Crystal record: NiNbP2 (P63/mmc)

This crystal was built from NiMoP2 (P63/mmc) by replacing Mo by Nb.

How was it computed?
The geometry is from r2SCAN (our DFT code, 500 eV cutoff) under symmetry constraints. Values from the hybrid HSE06 (our DFT code) follow a separate relaxation.

Computing times, on virtual CPUs of a shared Intel Xeon server
Method | k-points | One run
r2SCAN (our DFT code) | 13×13×4 | 75 s on 1 CPU
r2SCAN+rVV10 (our DFT code) | 13×13×4 | 46 s on 1 CPU
HISS (our DFT code) | 11×11×3 | 52 s on 6 CPUs
HSE06 (our DFT code) | 11×11×3 | 53 s on 6 CPUs
PBEsol+DMFT (w2dynamics) | 16×16×4 | not given
One run is the wall time to compute the 8-atom cell from scratch, at fixed geometry with those k-points, plus any analysis of its bands, orbitals and charges, which differs between methods. DMFT's k-points and times are for primitive cells, which can have fewer atoms, and one run covers its bands and all the iterations of its loop.

The properties listed below are for a state with no moment on Ni. The formation energy's elemental references include orthorhombic P. The resistivity is only the part that phonons cause in a perfect, ordered crystal, by the Boltzmann equation with harmonic phonons and no thermal expansion. In tests, half of 74 compounds measured 1.1 to 2 times r2SCAN's value, or 1.2 to 2.1 times PBEsol's, in part from their defects. A quarter measured more, carbides often several times as much, and a few about a third less than was computed. The mean over directions is the inverse of the mean conductivity, and is near a polycrystal's value. HSE06 tends to make a metal's bands too wide and its moments too large, so a GGA is often nearer to measurement.

Where are the atoms?
The crystal is hexagonal, P63/mmc (No. 194), with a = 3.375 Å, c = 11.376 Å. Its sites are P 4f (1/3, 2/3, 0.1068); Ni 2a (0, 0, 0); Nb 2b (0, 0, 1/4).

What is known of its stability?
At 0 K, r2SCAN finds no imaginary vibration in a supercell of 400 atoms.

What does the calculation predict?
Formation energy (eV/atom): r2SCAN gives −0.817, HSE06 gives −0.852
Volume per atom (Å³): r2SCAN gives 14.02, HSE06 gives 13.78
Resistivity from phonons at 300 K (mean over directions), in μΩ cm: r2SCAN gives 16.5

It has no band gap in r2SCAN, and the states at the Fermi level are mainly Nb d and Ni d. It has none in HISS or HSE06 either. VdW-DF2 in the program VASP disagrees on the volume per atom, giving 15.44 Å³. Dynamical mean-field theory (PBEsol+DMFT in w2dynamics; U = 3 eV and J = 0.48 eV on Nb d; U = 8.5 eV and J = 0.93 eV on Ni d; a static U of 2 eV on P p) describes the paramagnet at 600 K. Such results depend on U and J, and some true Mott insulators stay metals. The paramagnet is a Fermi liquid. It has a mass enhancement of 1.1 and no large unscreened d moment.

What has been measured?
A sample of this composition has been made, with a cell that fits Pnma (El Ghadraoui et al., 1981).